Relaxed structures: PbCdS2O6

Biaxial strain was applied to PbCdS2O6 in the (001) plane. Positive strain is tensile. Indices refer to the conventional cell of the ordered crystal (Pm). The atoms and the rest of the lattice relaxed, so that the only stress is the imposed one.

PbCdS2O6 (Pm), -0.75% biaxial strain in the (001) plane, relaxed in PBEsol (VASP):
{"group": "Pm", "cell": {"a": 4.33, "b": 5.197, "c": 6.241, "beta": 108.26}, "sites": [["Cd", "1a", 0.3727, 0, 0.7062], ["O", "1a", 0.6926, 0, 0.1041], ["O", "1b", 0.3001, 0.5, 0.8658], ["O", "2c", 0.1796, 0.227, 0.3393], ["O", "2c", 0.8121, 0.2628, 0.6791], ["Pb", "1b", 0.6483, 0.5, 0.2823], ["S", "1a", 0.0691, 0, 0.1713], ["S", "1b", 0.9339, 0.5, 0.8335]]}

PbCdS2O6 (Pm), +0.75% biaxial strain in the (001) plane, relaxed in PBEsol (VASP):
{"group": "Pm", "cell": {"a": 4.396, "b": 5.275, "c": 6.182, "beta": 108.59}, "sites": [["Cd", "1a", 0.3893, 0, 0.7055], ["O", "1a", 0.6962, 0, 0.1047], ["O", "1b", 0.2911, 0.5, 0.8661], ["O", "2c", 0.1801, 0.2246, 0.3396], ["O", "2c", 0.807, 0.2667, 0.6786], ["Pb", "1b", 0.65, 0.5, 0.2818], ["S", "1a", 0.0684, 0, 0.1706], ["S", "1b", 0.9307, 0.5, 0.8348]]}

PbCdS2O6 (Pm), +1.5% biaxial strain in the (001) plane, relaxed in PBEsol (VASP):
{"group": "Pm", "cell": {"a": 4.428, "b": 5.315, "c": 6.154, "beta": 108.71}, "sites": [["Cd", "1a", 0.3972, 0, 0.7048], ["O", "1a", 0.6984, 0, 0.1051], ["O", "1b", 0.2863, 0.5, 0.8666], ["O", "2c", 0.1805, 0.2233, 0.3399], ["O", "2c", 0.8044, 0.2688, 0.6784], ["Pb", "1b", 0.6512, 0.5, 0.2811], ["S", "1a", 0.0683, 0, 0.1704], ["S", "1b", 0.9288, 0.5, 0.8355]]}

PbCdS2O6 (Pm), +1.5% biaxial strain in the (001) plane, other dimensions held, relaxed in PBEsol (VASP):
{"group": "Pm", "cell": {"a": 4.429, "b": 5.315, "c": 6.219, "beta": 108.68}, "sites": [["Cd", "1a", 0.4002, 0, 0.7034], ["O", "1a", 0.6986, 0, 0.1043], ["O", "1b", 0.2864, 0.5, 0.8687], ["O", "2c", 0.1791, 0.2233, 0.3399], ["O", "2c", 0.8054, 0.2691, 0.6778], ["Pb", "1b", 0.6491, 0.5, 0.2822], ["S", "1a", 0.0684, 0, 0.1716], ["S", "1b", 0.9282, 0.5, 0.8345]]}
